Relaxed structures: Sc2SbO2

In Sc2SbO2, every Sc atom was replaced by Gd, Dy, Er or Lu. Each began in the structure of Sc2SbO2, and the atoms and the lattice relaxed within its symmetry.

Sc2SbO2 (I4/mmm), relaxed in PBEsol (VASP):
{"group": "I4/mmm", "cell": {"a": 3.605, "c": 12.46}, "sites": [["O", "4d", 0, 0.5, 0.25], ["Sb", "2a", 0, 0, 0], ["Sc", "4e", 0, 0, 0.3305]]}

Sc2SbO2 (I4/mmm), relaxed in MS-B86bl (VASP):
{"group": "I4/mmm", "cell": {"a": 3.662, "c": 12.685}, "sites": [["O", "4d", 0, 0.5, 0.25], ["Sb", "2a", 0, 0, 0], ["Sc", "4e", 0, 0, 0.33]]}

Dy2SbO2 (I4/mmm), spin-polarized, relaxed in PBEsol (VASP):
{"group": "I4/mmm", "cell": {"a": 3.811, "c": 13.069}, "sites": [["Dy", "4e", 0, 0, 0.3353], ["O", "4d", 0, 0.5, 0.25], ["Sb", "2a", 0, 0, 0]]}

Lu2SbO2 (I4/mmm), relaxed in PBEsol (VASP):
{"group": "I4/mmm", "cell": {"a": 3.742, "c": 12.898}, "sites": [["Lu", "4e", 0, 0, 0.3349], ["O", "4d", 0, 0.5, 0.25], ["Sb", "2a", 0, 0, 0]]}

Lu2SbO2 (I4/mmm), relaxed in MS-B86bl (VASP):
{"group": "I4/mmm", "cell": {"a": 3.785, "c": 13.043}, "sites": [["Lu", "4e", 0, 0, 0.3337], ["O", "4d", 0, 0.5, 0.25], ["Sb", "2a", 0, 0, 0]]}

Gd2SbO2 (I4/mmm), held on the lattice of Sc2SbO2, spin-polarized, relaxed in PBEsol (VASP):
{"group": "I4/mmm", "cell": {"a": 3.605, "c": 12.46}, "sites": [["Gd", "4e", 0, 0, 0.346], ["O", "4d", 0, 0.5, 0.25], ["Sb", "2a", 0, 0, 0]]}
